Relaxed structures: Cd2SeTe

Films of Cd2SeTe were cut with (010) or (110) faces. Each has the bulk's composition, and bare surfaces. Indices refer to the conventional cell of the ordered crystal (Pmc21). On the hexagonal axes of the simpler crystal in which Se and Te aren't told apart, (010) is of the type {10-10} and (110) is of the type {10-10}. The in-plane lattice was held at the bulk's, and all atoms relaxed.

The (010) surface of Cd2SeTe (Pmc21), 7.7 Å film, relaxed in HSE06:
8
Lattice="7.3448 0 0 0 4.4956 0 0 0 18.0721" pbc="T T F"
Te 0.921 2.248 6.174
Cd 3.448 2.248 7.197
Cd 0.12 0 7.639
Se 4.693 0 7.861
Se 1.02 0 10.211
Cd 3.792 0 10.433
Cd 7.121 2.248 10.875
Te 4.593 2.248 11.898

The (010) surface of Cd2SeTe (Pmc21), 7.7 Å film, relaxed in PBEsol:
8
Lattice="7.2698 0 0 0 4.4483 0 0 0 18.0721" pbc="T T F"
Te 0.891 2.224 6.212
Cd 3.393 2.224 7.247
Cd 0.139 0 7.696
Se 4.664 0 7.847
Se 1.029 0 10.225
Cd 3.774 0 10.377
Cd 7.028 2.224 10.825
Te 4.526 2.224 11.861

The (010) surface of Cd2SeTe (Pmc21), 7.7 Å film, relaxed in r2SCAN:
8
Lattice="7.3362 0 0 0 4.4926 0 0 0 18.0721" pbc="T T F"
Te 0.914 2.246 6.18
Cd 3.431 2.246 7.231
Cd 0.129 0 7.656
Se 4.697 0 7.855
Se 1.029 0 10.217
Cd 3.797 0 10.417
Cd 7.099 2.246 10.841
Te 4.582 2.246 11.892

The (110) surface of Cd2SeTe (Pmc21), 11.5 Å film, relaxed in HSE06:
24
Lattice="7.3448 0 0 0 8.9773 0 0 0 22.0725" pbc="T T F"
Te 4.521 2.245 6.15
Se 4.531 6.754 6.369
Cd 7.036 2.365 7.162
Cd 6.936 6.641 7.154
Cd 3.731 4.543 7.563
Cd 3.923 8.95 7.717
Te 1.011 8.957 7.825
Se 0.985 4.538 7.879
Te 4.675 4.516 10.279
Se 4.685 8.965 10.325
Cd 0.177 4.589 10.465
Cd 0.02 8.906 10.501
Cd 3.85 2.167 11.607
Cd 3.692 6.827 11.572
Se 1.012 6.768 11.747
Te 1.003 2.24 11.793
Se 4.657 2.218 14.194
Te 4.684 6.776 14.247
Cd 0.251 6.784 14.356
Cd 0.059 2.213 14.509
Cd 3.264 0.115 14.918
Cd 3.364 4.392 14.91
Se 0.859 0.002 15.703
Te 0.848 4.511 15.923

The (110) surface of Cd2SeTe (Pmc21), 11.5 Å film, relaxed in PBEsol:
24
Lattice="7.2698 0 0 0 8.8759 0 0 0 22.0725" pbc="T T F"
Te 4.463 2.215 6.19
Se 4.47 6.682 6.397
Cd 6.944 2.338 7.244
Cd 6.84 6.567 7.241
Cd 3.704 4.491 7.607
Cd 3.898 8.85 7.768
Se 0.989 4.488 7.916
Te 1.017 8.856 7.857
Te 4.631 4.466 10.285
Se 4.642 8.862 10.336
Cd 0.179 4.536 10.465
Cd 0.024 8.808 10.495
Cd 3.814 2.144 11.607
Cd 3.659 6.747 11.577
Se 1.007 6.694 11.736
Te 0.996 2.214 11.787
Se 4.624 2.191 14.157
Te 4.652 6.7 14.216
Cd 0.263 6.706 14.305
Cd 0.069 2.189 14.466
Cd 3.206 0.113 14.832
Cd 3.309 4.342 14.828
Se 0.835 8.874 15.675
Te 0.828 4.464 15.883

The (110) surface of Cd2SeTe (Pmc21), 11.5 Å film, relaxed in r2SCAN:
24
Lattice="7.3362 0 0 0 8.9618 0 0 0 22.0725" pbc="T T F"
Te 4.511 2.241 6.143
Se 4.516 6.744 6.367
Cd 7.011 2.361 7.2
Cd 6.907 6.626 7.192
Cd 3.729 4.533 7.568
Cd 3.928 8.939 7.724
Te 1.016 8.939 7.825
Se 0.991 4.531 7.884
Te 4.677 4.51 10.278
Se 4.685 8.949 10.324
Cd 0.187 4.581 10.464
Cd 0.025 8.89 10.496
Cd 3.855 2.163 11.608
Cd 3.693 6.817 11.576
Se 1.017 6.757 11.748
Te 1.009 2.234 11.795
Se 4.659 2.214 14.188
Te 4.684 6.768 14.248
Cd 0.26 6.767 14.348
Cd 0.06 2.211 14.505
Cd 3.239 0.119 14.881
Cd 3.343 4.384 14.873
Se 0.848 0 15.705
Te 0.843 4.503 15.929
